Relaxed structures: BaWO4

In BaWO4, one W atom in 4 was replaced by Ag or Bi. All runs used one cell of 24 atoms, in which the atoms and the lattice relaxed.

Ag substituting for W in BaWO4 (I41/a), 1 in 4, spin-polarized, relaxed in r2SCAN (our DFT code):
24
Lattice="-2.7099 -2.8584 -6.3988 2.7099 2.8584 -6.3988 5.549 -5.8473 0" pbc="T T T"
O 1.523 -0.81 -10.602
O 4.647 -5.451 -10.176
W 2.742 -0.033 -9.559
Ba 5.517 -2.956 -9.407
O 2.6 -3.928 -9.261
O 3.505 -1.253 -8.513
O 1.98 1.188 -8.513
O 0.367 -1.326 -7.459
O 4.692 -4.442 -7.182
W 0.133 -5.813 -6.37
W 5.481 -5.816 -6.37
Ba -2.541 -2.924 -6.445
Ba 2.606 -2.858 -6.445
O 4.1 -0.716 -5.558
O 1.385 0.651 -5.558
O 4.269 -6.495 -5.26
O 1.344 -5.134 -5.26
O 1.251 -2.114 -4.203
O 3.676 -3.32 -3.777
Ba 2.742 -0.033 -3.319
Ag 5.517 -2.956 -3.232
O 5.723 -4.843 -2.862
O 2.407 -1.597 -1.06
O 3.632 -4.328 -0.783

Ag substituting for W in BaWO4 (I41/a), 1 in 4, spin-polarized, relaxed in PBEsol (our DFT code):
24
Lattice="-2.7588 -2.7881 -6.3382 2.7588 2.7881 -6.3382 5.5688 -5.6273 0" pbc="T T T"
O 1.554 -0.797 -10.542
O 4.61 -5.272 -10.056
W 2.772 -0.013 -9.498
Ba 5.556 -2.826 -9.406
O 2.468 -3.794 -9.028
O 3.55 -1.233 -8.454
O 1.993 1.207 -8.454
O 0.51 -1.313 -7.383
O 4.775 -4.247 -7.195
Ba -2.651 -2.816 -6.357
Ba 2.677 -2.786 -6.357
W 5.554 -5.593 -6.326
W 5.558 -0.06 -6.326
O 4.152 -0.727 -5.461
O 1.391 0.702 -5.461
O 4.288 -6.254 -5.253
O 1.306 -4.975 -5.253
O 1.23 -2.017 -4.204
O 3.743 -3.169 -3.718
Ba 2.772 -0.013 -3.259
Ag 5.556 -2.826 -3.198
O 5.886 -4.647 -2.69
O 2.274 -1.501 -1.044
O 3.578 -4.194 -0.857

Ag substituting for W in BaWO4 (I41/a), 1 in 4, spin-polarized, relaxed in r2SCAN+rVV10 (our DFT code):
24
Lattice="-2.6861 -2.842 -6.3452 2.6861 2.842 -6.3452 5.5097 -5.8228 0" pbc="T T T"
O 1.519 -0.829 -10.525
O 4.634 -5.446 -10.087
W 2.72 -0.035 -9.476
Ba 5.475 -2.946 -9.325
O 2.603 -3.898 -9.194
O 3.5 -1.24 -8.426
O 1.941 1.171 -8.426
O 0.367 -1.325 -7.403
O 4.644 -4.42 -7.123
Ba -2.504 -2.897 -6.399
Ba 2.572 -2.856 -6.399
W 0.132 -5.789 -6.315
W 5.447 -5.787 -6.315
O 4.054 -0.734 -5.508
O 1.387 0.665 -5.508
O 4.241 -6.471 -5.202
O 1.338 -5.105 -5.202
O 1.236 -2.082 -4.18
O 3.63 -3.289 -3.742
Ba 2.72 -0.035 -3.289
Ag 5.475 -2.946 -3.209
O 5.662 -4.837 -2.849
O 2.388 -1.587 -1.058
O 3.62 -4.314 -0.778

Ag substituting for W in BaWO4 (I41/a), 1 in 4, spin-polarized, relaxed in mBEEF (VASP):
24
Lattice="-2.7645 -2.8725 -6.4983 2.7645 2.8725 -6.4983 5.6307 -5.8477 0" pbc="T T T"
O 1.553 -0.783 -10.742
O 4.672 -5.443 -10.334
W 2.79 -0.026 -9.707
Ba 5.605 -2.949 -9.568
O 2.579 -3.949 -9.412
O 3.529 -1.266 -8.667
O 2.051 1.215 -8.667
O -0.305 -4.472 -7.562
O 0.356 -1.324 -7.562
O 4.769 -4.439 -7.288
W 0.144 -5.819 -6.473
W 5.537 -5.825 -6.473
Ba -2.629 -2.975 -6.497
Ba 2.68 -2.822 -6.497
O 4.212 -0.672 -5.652
O 1.367 0.621 -5.652
O 4.314 -6.499 -5.374
O 1.367 -5.145 -5.374
O 1.262 -2.141 -4.244
O 3.774 -3.329 -3.836
Ba 2.79 -0.026 -3.375
Ag 5.605 -2.949 -3.299
O 5.867 -4.823 -2.913
O 3.677 -4.333 -0.79

Ag substituting for W in BaWO4 (I41/a), 1 in 4, spin-polarized, relaxed in HISS (our DFT code):
24
Lattice="-2.7682 -2.8407 -6.3556 2.7682 2.8407 -6.3556 5.6307 -5.7753 0" pbc="T T T"
W 2.862 -2.924 -12.676
O 1.575 -0.799 -10.57
O 4.713 -5.381 -10.039
Ba 5.607 -2.911 -9.334
O 2.551 -3.871 -9.11
O 3.545 -1.237 -8.513
O 2.039 1.19 -8.513
O 0.406 -1.293 -7.406
O 4.803 -4.379 -7.128
Ba -2.605 -2.906 -6.435
Ba 2.652 -2.822 -6.435
W 5.584 -5.739 -6.321
O 4.194 -0.718 -5.524
O 1.39 0.671 -5.524
O 4.365 -6.397 -5.228
O 1.313 -5.106 -5.228
O 1.24 -2.089 -4.215
O 3.732 -3.282 -3.683
Ba 2.792 -0.023 -3.312
W 0.024 -2.864 -3.194
Ag 5.607 -2.911 -3.216
O 5.895 -4.792 -2.754
O 2.409 -1.595 -1.051
O 3.643 -4.284 -0.772

Ag substituting for W in BaWO4 (I41/a), 1 in 4, spin-polarized, relaxed in HSE06 (our DFT code):
24
Lattice="-2.7549 -2.8625 -6.4203 2.7549 2.8625 -6.4203 5.6016 -5.8182 0" pbc="T T T"
O 1.545 -0.785 -10.652
O 4.673 -5.4 -10.159
W 2.778 -0.023 -9.625
Ba 5.579 -2.932 -9.432
O 2.553 -3.936 -9.253
O 3.52 -1.251 -8.583
O 2.036 1.204 -8.583
O 0.381 -1.308 -7.476
O 4.762 -4.408 -7.198
Ba -2.592 -2.936 -6.487
Ba 2.638 -2.835 -6.487
W 0.109 -5.808 -6.388
W 5.539 -5.782 -6.388
O 4.167 -0.704 -5.586
O 1.389 0.657 -5.586
O 4.321 -6.446 -5.287
O 1.326 -5.144 -5.287
O 1.256 -2.124 -4.231
O 3.729 -3.328 -3.738
Ba 2.778 -0.023 -3.344
Ag 5.579 -2.932 -3.226
O 5.85 -4.791 -2.833
O 2.42 -1.601 -1.056
O 3.64 -4.319 -0.778

Bi substituting for W in BaWO4 (I41/a), 1 in 4, spin-polarized, relaxed in mBEEF (VASP):
24
Lattice="-2.8677 -2.8692 -6.407 2.8677 2.8692 -6.407 5.7569 -5.7598 0" pbc="T T T"
Ba 0.022 -0.029 -12.788
O 4.364 -4.911 -10.689
O 1.579 -0.723 -10.59
Ba 5.751 -2.885 -9.6
W 2.873 -0.005 -9.595
O 3.716 -7.208 -8.551
O 2.052 -4.301 -8.551
O 3.579 -1.308 -8.599
O 2.167 1.297 -8.599
O 4.979 -4.473 -7.411
O 0.68 -1.283 -7.399
W 0.061 -5.755 -6.402
W 5.707 -5.754 -6.402
Ba 2.856 -2.851 -6.381
O 4.428 -6.506 -5.42
O 1.34 -5.003 -5.42
O 4.5 -0.739 -5.404
O 1.246 0.729 -5.404
O 4.272 -3.728 -4.282
O 1.3 -2.157 -4.183
Bi 5.751 -2.885 -3.284
Ba 2.873 -0.005 -3.227
O 3.657 -4.166 -1.004
O 2.199 -1.597 -0.992

Bi substituting for W in BaWO4 (I41/a), 1 in 4, spin-polarized, relaxed in HSE06 (our DFT code):
24
Lattice="-2.8793 -2.8469 -6.3254 2.8793 2.8469 -6.3254 5.7556 -5.6905 0" pbc="T T T"
Ba 0.039 -0.037 -12.632
O 4.37 -4.83 -10.581
O 1.592 -0.731 -10.46
Ba 5.756 -2.844 -9.464
W 2.879 0.001 -9.475
O 3.703 -7.1 -8.475
O 2.051 -4.283 -8.475
O 3.591 -1.288 -8.479
O 2.166 1.289 -8.479
O 4.956 -4.42 -7.312
O 0.677 -1.252 -7.291
W 0.064 -5.709 -6.293
W 5.69 -5.674 -6.293
Ba 2.839 -2.809 -6.306
O 4.415 -6.454 -5.34
O 1.339 -4.929 -5.34
O 4.547 -0.765 -5.287
O 1.21 0.767 -5.287
O 4.263 -3.706 -4.256
O 1.285 -2.115 -4.135
Bi 5.756 -2.844 -3.341
Ba 2.879 0.001 -3.181
O 3.677 -4.116 -0.986
O 2.201 -1.593 -0.966
